Crystal record: TaNbMo2Se8 (Cm)

This crystal was built from TaMoSe4 (C2/m; itself made from MoSe2 by substitution) by replacing 50% of the Ta by Nb in an ordered pattern.

Method
The geometry is from r2SCAN+D3(BJ) (VASP, 450 eV cutoff) under symmetry constraints. Values from rev-vdW-DF2 (VASP) follow a separate relaxation.

Computing times, on virtual CPUs of a shared Intel Xeon server
Method | k-points | One run
r2SCAN+D3(BJ) (VASP) | 9×6×9 | not given
r2SCAN+D3(BJ) (GPAW) | 9×6×9 | 39 min on 8 CPUs
rev-vdW-DF2 (VASP) | 9×6×9 | not given
MS-B86bl (VASP) | 9×6×9 | not given
One run is the wall time to compute the 12-atom cell from scratch, at fixed geometry with those k-points, plus any analysis of its bands, orbitals and charges, which differs between methods.

The density of states is a broadened average over interpolated bands, and can be 20% or more from the value at the Fermi level itself. The k-mesh alone can make changes of about 3% in the density of states, so its trend here is hardly resolved.

Structure
data_TaNbMo2Se8
_symmetry_space_group_name_H-M 'Cm'
_symmetry_Int_Tables_number 8
_cell_length_a 26.312
_cell_length_b 3.386
_cell_length_c 5.866
_cell_angle_alpha 90
_cell_angle_beta 102.75
_cell_angle_gamma 90
loop_
_atom_site_label
_atom_site_fract_x
_atom_site_fract_y
_atom_site_fract_z
Se1 0.8095 0 0.146
Se2 0.5615 0 0.2329
Se3 0.9403 0 0.2756
Se4 0.6888 0 0.3591
Se5 0.3115 0 0.6405
Se6 0.0601 0 0.7257
Se7 0.4383 0 0.7662
Se8 0.1901 0 0.8544
Mo1 0.1251 0 0.4619
Mo2 0.8749 0 0.5353
Nb1 0.3749 0 0.0473
Ta1 0.6251 0 0.9552

Properties
Property | r2SCAN+D3(BJ) | rev-vdW-DF2
Formation energy (eV/atom) | −0.842 | −0.752
Volume per atom (Å³) | 21.24 | 21.15
Density of states within 0.4 eV of E_F (states/eV per atom) | 0.50 | 0.57

It has no band gap in r2SCAN+D3(BJ).